Relaxed structures: PbCd4S3Se2

In PbCd4S3Se2, every Cd atom was replaced by Zn or Hg. Each began in the structure of PbCd4S3Se2, and the atoms and the lattice relaxed within its symmetry.

PbHg4S3Se2 (C2/m), unstable to distortion according to a learned potential, relaxed in PBEsol:
{"group": "C2/m", "cell": {"a": 13.15, "b": 3.981, "c": 9.705, "beta": 119.01}, "sites": [["Hg", "4i", 0.0893, 0.5, 0.8959], ["Hg", "4i", 0.1973, 0, 0.2958], ["Pb", "2c", 0, 0, 0.5], ["S", "2a", 0, 0, 0], ["S", "4i", 0.1044, 0.5, 0.3923], ["Se", "4i", 0.2077, 0, 0.8095]]}

PbHg4S3Se2 (C2/m), held on the lattice of PbCd4S3Se2, relaxed in PBEsol:
{"group": "C2/m", "cell": {"a": 13.096, "b": 3.945, "c": 9.682, "beta": 119.33}, "sites": [["Hg", "4i", 0.0891, 0.5, 0.8954], ["Hg", "4i", 0.1979, 0, 0.2965], ["Pb", "2c", 0, 0, 0.5], ["S", "2a", 0, 0, 0], ["S", "4i", 0.105, 0.5, 0.3935], ["Se", "4i", 0.2074, 0, 0.8099]]}
